Ti2CSi (Pmmn)

Ti2CSi was derived from Zr2CSi (Pmn21; itself made from TiSi by substitution) by replacing Zr by Ti.

Structure relaxed by r2SCAN in the program VASP. Relaxed separately: PBE (VASP) and the machine-learned potential MACE-MPA-0.

Computing times, on virtual CPUs of a shared server
Method | k-points | One run
r2SCAN (VASP) | 11×5×7 | 4.3 min on 1 CPU
PBE (VASP) | 11×5×7 | 2.1 min on 1 CPU
MACE-MPA-0 | n/a | under 1 s on 1 CPU
One run is the wall time to compute the 8-atom cell from scratch, at fixed geometry with those k-points, plus any analysis of its bands, orbitals and charges, which differs between methods.

A machine-learned potential finds that this structure, once disturbed, distorts and gains at least 135 meV per atom. The density of states is a broadened average over interpolated bands, and can be 20% or more from the value at the Fermi level itself. The formation energy's elemental references include diamond-cubic C.

The crystal is orthorhombic, Pmmn (No. 59, origin choice 1), with a = 3.003 Å, b = 4.845 Å, c = 7.287 Å. Its sites are C 2a (0, 0, 0.894); Si 2a (0, 0, 0.391); Ti 2b (1/2, 0, 0.094), 2b (0, 1/2, 0.304).

At 0 K, MACE-MPA-0 finds it unstable, with imaginary vibration at the zone centre (down to 119i cm⁻¹).

Formation energy (eV/atom): r2SCAN gives −0.648, PBE gives −0.587, MACE-MPA-0 gives −0.591
Volume per atom (Å³): r2SCAN gives 13.25, PBE gives 13.31, MACE-MPA-0 gives 12.99
Density of states at E_F (states/eV per atom): r2SCAN gives 0.35, PBE gives 0.40

It has no band gap in r2SCAN, and the states at the Fermi level are mainly Ti d.